Relaxed structures: TiNbCuAl5

One point defect at a time was put into TiNbCuAl5: Al-on-Ti antisite; Nb-on-Ti antisite; Cu vacancy. The perfect cell has 32 atoms. Its lattice was held, and the atoms relaxed.

A neutral Al-on-Ti antisite in TiNbCuAl5 (P4/mmm), 32-atom cell, relaxed in r2SCAN (VASP):
{"group": "I4/mmm", "cell": {"a": 7.595, "c": 17.125}, "sites": [["Al", "2a", 0, 0, 0], ["Al", "4d", 0, 0.5, 0.25], ["Al", "4e", 0, 0, 0.2496], ["Al", "16n", 0, 0.2489, 0.38], ["Al", "16n", 0, 0.2565, 0.1237], ["Cu", "8h", 0.2442, 0.2442, 0], ["Nb", "8f", 0.25, 0.25, 0.25], ["Ti", "2b", 0, 0, 0.5], ["Ti", "4c", 0, 0.5, 0]]}

A neutral Al-on-Ti antisite in TiNbCuAl5 (P4/mmm), 32-atom cell, relaxed in PBEsol (VASP):
{"group": "I4/mmm", "cell": {"a": 7.585, "c": 17.058}, "sites": [["Al", "2a", 0, 0, 0], ["Al", "4d", 0, 0.5, 0.25], ["Al", "4e", 0, 0, 0.2499], ["Al", "16n", 0, 0.249, 0.3806], ["Al", "16n", 0, 0.2567, 0.1235], ["Cu", "8h", 0.2455, 0.2455, 0], ["Nb", "8f", 0.25, 0.25, 0.25], ["Ti", "2b", 0, 0, 0.5], ["Ti", "4c", 0, 0.5, 0]]}

A neutral Nb-on-Ti antisite in TiNbCuAl5 (P4/mmm), 32-atom cell, relaxed in r2SCAN (VASP):
{"group": "I4/mmm", "cell": {"a": 7.595, "c": 17.125}, "sites": [["Al", "4d", 0, 0.5, 0.25], ["Al", "4e", 0, 0, 0.2509], ["Al", "16n", 0, 0.2488, 0.1211], ["Al", "16n", 0, 0.2506, 0.3783], ["Cu", "8h", 0.246, 0.246, 0.5], ["Nb", "2a", 0, 0, 0], ["Nb", "8f", 0.25, 0.25, 0.25], ["Ti", "2b", 0, 0, 0.5], ["Ti", "4c", 0, 0.5, 0]]}

A neutral Nb-on-Ti antisite in TiNbCuAl5 (P4/mmm), 32-atom cell, relaxed in PBEsol (VASP):
{"group": "I4/mmm", "cell": {"a": 7.585, "c": 17.058}, "sites": [["Al", "4d", 0, 0.5, 0.25], ["Al", "4e", 0, 0, 0.2507], ["Al", "16n", 0, 0.2491, 0.1205], ["Al", "16n", 0, 0.2505, 0.3789], ["Cu", "8h", 0.2462, 0.2462, 0.5], ["Nb", "2a", 0, 0, 0], ["Nb", "8f", 0.25, 0.25, 0.25], ["Ti", "2b", 0, 0, 0.5], ["Ti", "4c", 0, 0.5, 0]]}

A neutral Cu vacancy in TiNbCuAl5 (P4/mmm), 32-atom cell, relaxed in r2SCAN (VASP):
{"group": "I4/mmm", "cell": {"a": 7.595, "c": 17.125}, "sites": [["Al", "8f", 0.25, 0.25, 0.25], ["Al", "16n", 0, 0.2482, 0.1208], ["Al", "16n", 0, 0.2507, 0.3766], ["Cu", "2a", 0, 0, 0], ["Cu", "4c", 0, 0.5, 0], ["Nb", "4d", 0, 0.5, 0.25], ["Nb", "4e", 0, 0, 0.2499], ["Ti", "8h", 0.2445, 0.2445, 0.5]]}

A neutral Cu vacancy in TiNbCuAl5 (P4/mmm), 32-atom cell, relaxed in PBEsol (VASP):
{"group": "I4/mmm", "cell": {"a": 7.585, "c": 17.058}, "sites": [["Al", "8f", 0.25, 0.25, 0.25], ["Al", "16n", 0, 0.2485, 0.1202], ["Al", "16n", 0, 0.2508, 0.3775], ["Cu", "2a", 0, 0, 0], ["Cu", "4c", 0, 0.5, 0], ["Nb", "4d", 0, 0.5, 0.25], ["Nb", "4e", 0, 0, 0.2501], ["Ti", "8h", 0.245, 0.245, 0.5]]}
